Monoclinic Sr4Ir2Cd3In from first principles

This crystal was built from Sr2IrGa2 (C2/m) by replacing Ga by Cd, then replacing 25% of the Cd by In in an ordered pattern.

Method
Structure relaxed by r2SCAN in a DFT program. Relaxed separately: the hybrid HSE06, PBEsol and the machine-learned potential MACE-MPA-0.

Computing times, on virtual CPUs of a shared Intel Xeon server
Method | k-points | One run
r2SCAN | 7×7×3 | 5.7 min on 4 CPUs
PBEsol | 7×7×3 | 3.9 min on 2 CPUs
r2SCAN+SOC | 7×7×3 | 14 min on 4 CPUs
HSE06 | 7×7×3 | 3.7 min on 16 CPUs
HSE12s | 7×7×3 | 4.3 min on 16 CPUs
MACE-MPA-0 | n/a | under 1 s on 1 CPU
One run is the wall time to compute the 10-atom cell from scratch, at fixed geometry with those k-points, plus any analysis of its bands, orbitals and charges, which differs between methods.

HSE06 tends to make a metal's bands too wide and its moments too large, so a GGA is often nearer to measurement. The density of states is a broadened average over interpolated bands, and can be 20% or more from the value at the Fermi level itself.

Structure
The crystal is monoclinic (Cm). Its primitive cell in fractional coordinates:
a, b, c = 6.234, 6.234, 12.016 Å; α, β, γ = 111.29°, 111.29°, 41.61°
In 0.3144 0.3144 0.947
Cd 0.6782 0.6782 0.0547
Cd 0.4863 0.4863 0.6159
Cd 0.5164 0.5164 0.385
Sr 0.0011 0.0011 0.1617
Sr 0.9946 0.9946 0.8374
Sr 0.2006 0.2006 0.6333
Sr 0.8008 0.8008 0.3629
Ir 0.3092 0.3092 0.1773
Ir 0.6984 0.6984 0.8247

Stability
At 0 K, MACE-MPA-0 finds no imaginary vibration in a supercell of 40 atoms. Its r2SCAN energy of mixing from Sr2IrCd2 and Sr2IrIn2 in the C2/m structure is −3 meV/atom.

Properties
Method | Formation energy (eV/atom) | Volume per atom (Å³) | Bulk modulus (GPa) | Density of states within 0.4 eV of E_F (states/eV per atom)
r2SCAN | −0.348 | 28.57 | n/a | 0.56
HSE06 | −0.295 | 29.05 | n/a | 0.49
PBEsol | −0.268 | 27.52 | n/a | 0.58
MACE-MPA-0 | −0.311 | 29.16 | 35 | n/a

It has no band gap in r2SCAN. It has none in HSE06 or HSE12s either.